Ti6ZnSi (Pm-3)

Ti6ZnSi was modelled from Ti6ZnGa (Pm-3) by replacing Ga by Si.

How was it computed?
We optimised the atoms and lattice with plane-wave r2SCAN, keeping the symmetry. For comparison we relaxed it with the hybrid HSE06 and PBEsol.

Computing times, on virtual CPUs of a shared AMD EPYC server
Method | k-points | One run
r2SCAN | 8×8×8 | 33 s on 1 CPU
PBEsol | 8×8×8 | 21 s on 1 CPU
HSEsol | 7×7×7 | 33 s on 6 CPUs
HSE06 | 7×7×7 | 34 s on 6 CPUs
PBEsol+DMFT (w2dynamics) | 10×10×10 | not given
One run is the wall time to compute the 8-atom cell from scratch, at fixed geometry with those k-points, plus any analysis of its bands, orbitals and charges, which differs between methods. DMFT's k-points and times are for primitive cells, which can have fewer atoms, and one run covers its bands and all the iterations of its loop.

The resistivity is only the part that phonons cause in a perfect, ordered crystal, by the Boltzmann equation with harmonic phonons and no thermal expansion. In tests, half of 74 compounds measured 1.1 to 2 times r2SCAN's value, or 1.2 to 2.1 times PBEsol's, in part from their defects. A quarter measured more, carbides often several times as much, and a few about a third less than was computed. With a mean free path under about 3 nm a real metal's resistivity begins to saturate. That is left out, and may be why PBEsol puts titanium's and vanadium's about 25% high. Vanadium's is 60% high in r2SCAN, which makes its coupling too strong. HSE06 tends to make a metal's bands too wide and its moments too large, so a GGA is often nearer to measurement.

What does the calculation predict?
Property | r2SCAN | HSE06 | PBEsol
Formation energy (eV/atom) | −0.296 | −0.240 | −0.326
Volume per atom (Å³) | 15.73 | 15.76 | 15.29
Resistivity from phonons at 300 K (mean over directions), in μΩ cm | 85.0 | n/a | 77.0
Bulk modulus (GPa) | n/a | 130 | 131

It has no band gap in r2SCAN, and the states at the Fermi level are mainly Ti d. It has none in HSEsol or HSE06 either. Dynamical mean-field theory (PBEsol+DMFT in w2dynamics; U = 3.7 eV and J = 0.57 eV on Ti d) describes the paramagnet at 600 K. Such results depend on U and J. The paramagnet is a Fermi liquid. It has a mass enhancement of 1.3 and no large unscreened d moment.

What is known of its stability?
At 0 K, r2SCAN finds no imaginary vibration in a supercell of 64 atoms.

Where are the atoms?
The crystal is cubic, Pm-3 (No. 200), with a = 5.011 Å. Its sites are Ti 6f (0, 1/2, 0.250); Zn 1a (0, 0, 0); Si 1b (1/2, 1/2, 1/2).